Relaxed structures: Sc3IrRh2Sn3

Films of Sc3IrRh2Sn3 with (10-10) faces were cut to different thicknesses. Each has the bulk's composition, and bare surfaces. Indices refer to the conventional cell of the ordered crystal (P-62m). The in-plane lattice was held at the bulk's, and all atoms relaxed.

Sc3IrRh2Sn3 (P-62m), relaxed in PBEsol:
{"group": "P-62m", "cell": {"a": 7.381, "c": 3.539}, "sites": [["Ir", "1a", 0, 0, 0], ["Rh", "2d", "1/3", "2/3", 0.5], ["Sc", "3f", 0, 0.6054, 0], ["Sn", "3g", 0, 0.2746, 0.5]]}

The (10-10) surface of Sc3IrRh2Sn3 (P-62m), 6.4 Å film, relaxed in r2SCAN:
9
Lattice="7.4079 0 0 0 3.5916 0 0 0 18.0446" pbc="T T F"
Sc 5.355 0 6.657
Sn 2.715 1.796 6.998
Rh 7.351 1.796 7.097
Sc 0.753 0 9.022
Ir 3.583 0 9.022
Sn 5.565 1.796 9.022
Rh 7.351 1.796 10.948
Sn 2.715 1.796 11.047
Sc 5.355 0 11.388

The (10-10) surface of Sc3IrRh2Sn3 (P-62m), 6.4 Å film, relaxed in PBEsol:
9
Lattice="7.3811 0 0 0 3.5385 0 0 0 18.0446" pbc="T T F"
Sc 5.353 0 6.656
Sn 2.694 1.769 7.001
Rh 7.325 1.769 7.102
Sc 0.749 0 9.022
Ir 3.555 0 9.022
Sn 5.547 1.769 9.022
Rh 7.325 1.769 10.943
Sn 2.694 1.769 11.044
Sc 5.353 0 11.388

The (10-10) surface of Sc3IrRh2Sn3 (P-62m), 12.8 Å film, relaxed in r2SCAN:
18
Lattice="7.4079 0 0 0 3.5916 0 0 0 24.4368" pbc="T T F"
Sc 5.351 0 6.727
Sn 2.723 1.796 6.919
Rh 7.363 1.796 7.092
Sc 0.779 0 8.926
Ir 3.649 0 8.945
Sn 5.663 1.796 9.133
Sn 2.685 1.796 10.717
Rh 7.393 1.796 11.184
Sc 5.136 0 11.619
Sc 1.432 0 12.817
Rh 3.689 1.796 13.253
Sn 6.389 1.796 13.72
Sn 1.959 1.796 15.304
Sc 4.483 0 15.511
Ir 7.353 0 15.492
Rh 3.659 1.796 17.345
Sn 6.427 1.796 17.518
Sc 1.647 0 17.709

The (10-10) surface of Sc3IrRh2Sn3 (P-62m), 12.8 Å film, relaxed in PBEsol:
18
Lattice="7.3811 0 0 0 3.5385 0 0 0 24.4368" pbc="T T F"
Sc 5.35 0 6.75
Sn 2.692 1.769 6.927
Rh 7.335 1.769 7.114
Ir 3.627 0 8.934
Sc 0.769 0 8.97
Sn 5.642 1.769 9.154
Sn 2.682 1.769 10.73
Rh 7.375 1.769 11.181
Sc 5.124 0 11.621
Sc 1.434 0 12.816
Rh 3.685 1.769 13.256
Sn 6.373 1.769 13.707
Sn 1.952 1.769 15.283
Sc 4.459 0 15.467
Ir 7.318 0 15.502
Rh 3.644 1.769 17.323
Sn 6.383 1.769 17.51
Sc 1.659 0 17.687

The (10-10) surface of Sc3IrRh2Sn3 (P-62m), 19.2 Å film, relaxed in r2SCAN:
27
Lattice="7.4079 0 0 0 3.5916 0 0 0 30.829" pbc="T T F"
Sc 5.358 0 6.708
Sn 2.716 1.796 6.911
Rh 7.355 1.796 7.072
Sc 0.775 0 8.929
Ir 3.642 0 8.934
Sn 5.658 1.796 9.111
Sn 2.674 1.796 10.716
Rh 7.397 1.796 11.143
Sc 5.129 0 11.581
Sc 1.471 0 12.863
Rh 3.706 1.796 13.26
Sn 6.41 1.796 13.664
Ir 0.01 0 15.414
Sc 4.492 0 15.414
Sn 2.034 1.796 15.414
Sn 6.41 1.796 17.165
Rh 3.706 1.796 17.569
Sc 1.471 0 17.966
Sc 5.129 0 19.248
Rh 7.397 1.796 19.686
Sn 2.674 1.796 20.113
Sn 5.658 1.796 21.718
Sc 0.775 0 21.9
Ir 3.642 0 21.895
Rh 7.355 1.796 23.757
Sn 2.716 1.796 23.918
Sc 5.358 0 24.121

The (10-10) surface of Sc3IrRh2Sn3 (P-62m), 19.2 Å film, relaxed in PBEsol:
27
Lattice="7.3811 0 0 0 3.5385 0 0 0 30.829" pbc="T T F"
Sc 5.354 0 6.741
Sn 2.683 1.769 6.927
Rh 7.326 1.769 7.107
Ir 3.617 0 8.933
Sc 0.763 0 8.98
Sn 5.635 1.769 9.146
Sn 2.668 1.769 10.739
Rh 7.378 1.769 11.155
Sc 5.11 0 11.601
Sc 1.474 0 12.878
Rh 3.696 1.769 13.267
Sn 6.387 1.769 13.663
Ir 0.014 0 15.414
Sc 4.48 0 15.414
Sn 2.039 1.769 15.414
Sn 6.387 1.769 17.166
Rh 3.696 1.769 17.562
Sc 1.474 0 17.951
Sc 5.11 0 19.228
Rh 7.378 1.769 19.674
Sn 2.668 1.769 20.09
Sn 5.635 1.769 21.683
Sc 0.763 0 21.849
Ir 3.617 0 21.896
Rh 7.326 1.769 23.722
Sn 2.683 1.769 23.902
Sc 5.354 0 24.088
